Relaxed structures: Ga2AlP3

A uniaxial stress strained Ga2AlP3 along [0001]. Positive strain is tensile. Indices refer to the conventional cell of the ordered crystal (P3m1). On the cubic axes of the simpler crystal in which Al and Ga aren't told apart, [0001] is of the type <111>. The atoms and the rest of the lattice relaxed, so that the only stress is the imposed one.

Ga2AlP3 (P3m1), -2% uniaxial strain along [0001], relaxed in PBEsol (VASP):
{"group": "P3m1", "cell": {"a": 3.869, "c": 9.247}, "sites": [["Al", "1a", 0, 0, 0.3319], ["Ga", "1b", "1/3", "2/3", 0.9983], ["Ga", "1c", "2/3", "1/3", 0.6659], ["P", "1a", 0, 0, 0.5851], ["P", "1b", "1/3", "2/3", 0.2511], ["P", "1c", "2/3", "1/3", 0.9178]]}

Ga2AlP3 (P3m1), -1% uniaxial strain along [0001], relaxed in PBEsol (VASP):
{"group": "P3m1", "cell": {"a": 3.861, "c": 9.341}, "sites": [["Al", "1a", 0, 0, 0.3325], ["Ga", "1b", "1/3", "2/3", 0.9989], ["Ga", "1c", "2/3", "1/3", 0.6666], ["P", "1a", 0, 0, 0.5845], ["P", "1b", "1/3", "2/3", 0.2503], ["P", "1c", "2/3", "1/3", 0.9172]]}

Ga2AlP3 (P3m1), +1% uniaxial strain along [0001], relaxed in PBEsol (VASP):
{"group": "P3m1", "cell": {"a": 3.845, "c": 9.53}, "sites": [["Al", "1a", 0, 0, 0.3337], ["Ga", "1b", "1/3", "2/3", 0.9999], ["Ga", "1c", "2/3", "1/3", 0.6679], ["P", "1a", 0, 0, 0.5835], ["P", "1b", "1/3", "2/3", 0.2489], ["P", "1c", "2/3", "1/3", 0.9161]]}

Ga2AlP3 (P3m1), +2% uniaxial strain along [0001], relaxed in PBEsol (VASP):
{"group": "P3m1", "cell": {"a": 3.838, "c": 9.624}, "sites": [["Al", "1a", 0, 0, 0.3342], ["Ga", "1b", "1/3", "2/3", 0.0004], ["Ga", "1c", "2/3", "1/3", 0.6684], ["P", "1a", 0, 0, 0.583], ["P", "1b", "1/3", "2/3", 0.2483], ["P", "1c", "2/3", "1/3", 0.9157]]}

Ga2AlP3 (P3m1), +2% uniaxial strain along [0001], other dimensions held, relaxed in PBEsol (VASP):
{"group": "P3m1", "cell": {"a": 3.853, "c": 9.624}, "sites": [["Al", "1a", 0, 0, 0.334], ["Ga", "1b", "1/3", "2/3", 0.0002], ["Ga", "1c", "2/3", "1/3", 0.6682], ["P", "1a", 0, 0, 0.5832], ["P", "1b", "1/3", "2/3", 0.2486], ["P", "1c", "2/3", "1/3", 0.9158]]}
